Computed properties of Mg2CrMoN4 (P-3m1)

This crystal was derived from MgMoN2 (P63/mmc) by making a 2 + 2 superlattice of Mo and Cr (0001) planes.

r2SCAN: meta-GGA DFT (VASP), gave the structure
HSE06: hybrid DFT (VASP), at the r2SCAN geometry
PET-OMat-S: machine-learned potential, relaxed for itself

Computing times, on virtual CPUs of a shared Intel Xeon server
Method | k-points | One run
r2SCAN (VASP) | 14×14×2 | not given
r2SCAN (GPAW) | 14×14×2 | 6 min on 8 CPUs
r2SCAN-L (VASP) | 14×14×2 | not given
HSE06 (VASP) | 14×14×2 | not given
PET-OMat-S | n/a | under 1 s on 1 CPU
PBEsol+DMFT (w2dynamics) | 16×16×2 | not given
One run is the wall time to compute the 16-atom cell from scratch, at fixed geometry with those k-points, plus any analysis of its bands, orbitals and charges, which differs between methods. HSE06 (VASP) takes its exact exchange from every second k-point along each axis. DMFT's k-points and times are for primitive cells, which can have fewer atoms, and one run covers its bands and all the iterations of its loop.

The properties listed below are for a state with no moment on Cr. HSE06 tends to make a metal's bands too wide and its moments too large, so a GGA is often nearer to measurement. The density of states is a broadened average over interpolated bands, and can be 20% or more from the value at the Fermi level itself.

Property | r2SCAN | HSE06 | PET-OMat-S
Formation energy (eV/atom) | −0.952 | n/a | −0.827
Volume per atom (Å³) | 9.14 | n/a | 9.27
Bulk modulus (GPa) | n/a | n/a | 231
Density of states within 0.4 eV of E_F (states/eV per atom) | 0.09 | 0.03 | n/a

It has no band gap in r2SCAN, and the states at the Fermi level are mainly Cr d. It has none in HSE06 either. Dynamical mean-field theory (PBEsol+DMFT in w2dynamics; U = 5.7 eV and J = 0.7 eV on Cr d; a static U of 6 eV on N p) describes the paramagnet at 600 K. Such results depend on U and J, and some true Mott insulators stay metals. The paramagnet is a Fermi liquid. It has a mass enhancement of 1.4 and no large unscreened d moment.

At 0 K, PET-OMat-S finds no imaginary vibration in a supercell of 64 atoms.

The crystal is trigonal (P-3m1). Its primitive cell in POSCAR format:
Mg2CrMoN4
1.0
2.8561 0 0
-1.428 2.4734 0
0 0 20.711
N Mg Cr Mo
8 4 2 2
Direct
0.6667 0.3333 0.3151
0.6667 0.3333 0.8149
0.3333 0.6667 0.1849
0.3333 0.6667 0.6851
0.3333 0.6667 0.0706
0.3333 0.6667 0.5595
0.6667 0.3333 0.4294
0.6667 0.3333 0.9405
0 0 0.006
0 0 0.494
0 0 0.25
0 0 0.75
0.6667 0.3333 0.1278
0.3333 0.6667 0.3722
0.6667 0.3333 0.6222
0.3333 0.6667 0.8778